Crystal record: ScPb2VO6 (Amm2)

The starting structure is that of PbZrO3 (Amm2), with Zr replaced by equal parts of Sc and V in one ordered arrangement.

Structure relaxed by LDA in the program VASP. Also run on that structure: LAK (VASP). Relaxed separately: the machine-learned potential PET-MAD-S 1.6.

Computing times, on virtual CPUs of a shared server
Method | k-points | One run
LDA (VASP) | 4×7×7 | 4.7 min on 1 CPU
LAK (VASP) | 4×7×7 | 4.2 min on 2 CPUs
PET-MAD-S 1.6 | n/a | under 1 s on 1 CPU
One run is the wall time to compute the 10-atom cell from scratch, at fixed geometry with those k-points, plus any analysis of its bands, orbitals and charges, which differs between methods.

Spin-orbit coupling is left out of the properties listed below, though the crystal holds Pb. In LDA, the conduction edge lies off the points of symmetry and was only roughly located, which at times puts the electron mass 10% or more off.

The crystal is orthorhombic (Amm2). Its primitive cell in JSON:
{"lattice_angstrom": [[7.5381, 0.0, 0.0], [0.0, 2.8804, 2.9776], [0.0, -2.8804, 2.9776]], "species": ["O", "O", "O", "O", "O", "O", "Sc", "V", "Pb", "Pb"], "fractional": [[0.0, 0.0636, 0.5321], [0.0, 0.5321, 0.0636], [0.7751, 0.5644, 0.5644], [0.5, 0.0286, 0.561], [0.5, 0.561, 0.0286], [0.2249, 0.5644, 0.5644], [0.5, 0.5125, 0.5125], [0.0, 0.4681, 0.4681], [0.736, 0.9596, 0.9596], [0.264, 0.9596, 0.9596]]}

Property | Method and value
Band gap (eV) | LDA gives 1.80, LAK gives 2.20
Formation energy (eV/atom) | LDA gives −2.514
Volume per atom (Å³) | LDA gives 12.93, PET-MAD-S 1.6 gives 13.65
Bulk modulus (GPa) | PET-MAD-S 1.6 gives 83
Harmonic-mean electron mass (m_e) | LDA gives 1.438
Harmonic-mean hole mass (m_e) | LDA gives 0.50

In LDA the gap is indirect; the valence edge is mainly O p and Pb s; the conduction edge is mainly V d.

At 0 K, PET-MAD-S 1.6 finds no imaginary vibration in a supercell of 40 atoms.